Computed properties of MgPd2Zn (Cmmm)

The starting structure is a calculated one from the Open Quantum Materials Database.

Our DFT code relaxed the cell in r2SCAN, with our DFT code's soft PAW datasets, plane waves to 500 eV, Gaussian smearing of 0.1 eV. A copy was also relaxed with PBEsol (our DFT code).

Computing times, on virtual CPUs of a shared AMD EPYC server
Method | k-points | One run
r2SCAN (our DFT code) | 8×8×12 | 28 s on 1 CPU
PBEsol (our DFT code) | 8×8×12 | 28 s on 1 CPU
r2SCAN+SOC (our DFT code) | 8×8×12 | 50 s on 1 CPU
TM (VASP) | 8×8×12 | not given
HSE06 (our DFT code) | 7×7×10 | 52 s on 2 CPUs
HISS+SOC (our DFT code) | 7×7×10 | 1.7 min on 8 CPUs
One run is the wall time to compute the 4-atom cell from scratch, at fixed geometry with those k-points, plus any analysis of its bands, orbitals and charges, which differs between methods.

The plasma energy is the unscreened one, from the bands' slopes on the Fermi surface, which was sampled on a fine grid of its own, and not on the k-mesh. It is not the plasmon's energy, which is shifted by transitions between bands. Among metals that have been measured, Drude fits to optical data mostly come within 10% of such values for simple and noble metals. They are up to about 40% lower for transition metals and their compounds, and lower still for strongly correlated ones. The mean over directions is a root mean square. The resistivity is only the part that phonons cause in a perfect, ordered crystal, by the Boltzmann equation with harmonic phonons and no thermal expansion. In tests, half of 74 compounds measured 1.1 to 2 times r2SCAN's value, or 1.2 to 2.1 times PBEsol's, in part from their defects. A quarter measured more, carbides often several times as much, and a few about a third less than was computed. The mean over directions is the inverse of the mean conductivity, and is near a polycrystal's value.

The crystal is orthorhombic, Cmmm (No. 65), with a = 5.894 Å, b = 6.654 Å, c = 2.989 Å. Its sites are Mg 2a (0, 0, 0); Zn 2b (0, 1/2, 0); Pd 4f (1/4, 1/4, 1/2).

At 0 K, r2SCAN finds no imaginary vibration in a supercell of 144 atoms.

Property | r2SCAN | PBEsol
Formation energy (eV/atom) | −0.656 | −0.636
Volume per atom (Å³) | 14.66 | 14.45
Resistivity from phonons at 300 K (mean over directions), in μΩ cm | 4.68 | 4.25
Drude plasma energy (mean over directions), in eV | 6.99 | 6.84

It has no band gap in r2SCAN. It has none in HSE06 or HISS+SOC either. The machine-learned potential PET-MAD-S 1.6 has no result, as it relaxes the parent to another structure.